Crystal record: Sc2MoSi5 (I4mm)

This crystal was built from Sc2MoGa5 (I4mm) by replacing Ga by Si.

How was it computed?
Structure relaxed by r2SCAN in our DFT code. Also run on that structure: the hybrid HSE06 (our DFT code). Relaxed separately: PBEsol (our DFT code) and the machine-learned potential PET-OMat-S.

Computing times, on virtual CPUs of a shared AMD EPYC server
Method | k-points | One run
r2SCAN (our DFT code) | 9×9×9 | 74 s on 1 CPU
r2SCAN (GPAW) | 9×9×9 | not given
PBEsol (our DFT code) | 9×9×9 | 48 s on 1 CPU
r2SCAN+rVV10 (our DFT code) | 9×9×9 | 45 s on 1 CPU
MS-PBEl (VASP) | 9×9×9 | not given
HSE06 (our DFT code) | 7×7×7 | 1.9 min on 4 CPUs
PET-OMat-S | n/a | under 1 s on 1 CPU
PBEsol+DMFT (w2dynamics) | 8×8×8 | not given
One run is the wall time to compute the 8-atom cell from scratch, at fixed geometry with those k-points, plus any analysis of its bands, orbitals and charges, which differs between methods. DMFT's k-points and times are for primitive cells, which can have fewer atoms, and one run covers its bands and all the iterations of its loop.

The relaxed crystal lies within 0.1 Å of the higher symmetry I4/mmm. In a test of crystals so near a higher symmetry, about one in twenty had stopped over 1 meV per atom short of its minimum. HSE06 tends to make a metal's bands too wide and its moments too large, so a GGA is often nearer to measurement. The density of states is a broadened average over interpolated bands, and can be 20% or more from the value at the Fermi level itself.

Where are the atoms?
The crystal is tetragonal (I4mm). Its primitive cell in POSCAR format:
Sc2MoSi5
1.0
-2.8126 2.8126 3.8468
2.8126 -2.8126 3.8468
2.8126 2.8126 -3.8468
Sc Si Mo
2 5 1
Direct
0.4922 0.9922 0.5
0.9922 0.4922 0.5
0.4934 0.4934 0
0.4912 0.9934 0
0.4912 0.4912 0.4978
0.9934 0.4912 0
0.9934 0.9934 0.5022
0.9914 0.9914 0

What does the calculation predict?
Property | Method and value
Formation energy (eV/atom) | r2SCAN gives −0.218, PBEsol gives −0.365, PET-OMat-S gives −0.257
Volume per atom (Å³) | r2SCAN gives 15.22, PBEsol gives 14.93, PET-OMat-S gives 15.46
Density of states at E_F (states/eV per atom) | r2SCAN gives 0.51, HSE06 gives 0.42, PBEsol gives 0.53
Highest phonon at Γ (cm⁻¹) | PBEsol gives 382, PET-OMat-S gives 366

It has no band gap in r2SCAN. It has none in HSE06 either. Dynamical mean-field theory (PBEsol+DMFT in w2dynamics; U = 3.2 eV and J = 0.53 eV on Mo d) describes the paramagnet at 600 K. Such results depend on U and J. The paramagnet is a Fermi liquid. It has a mass enhancement of 1.1 and no large unscreened d moment.

What is known of its stability?
At 0 K, PBEsol finds it unstable, with imaginary vibration at the zone centre (down to 85i cm⁻¹).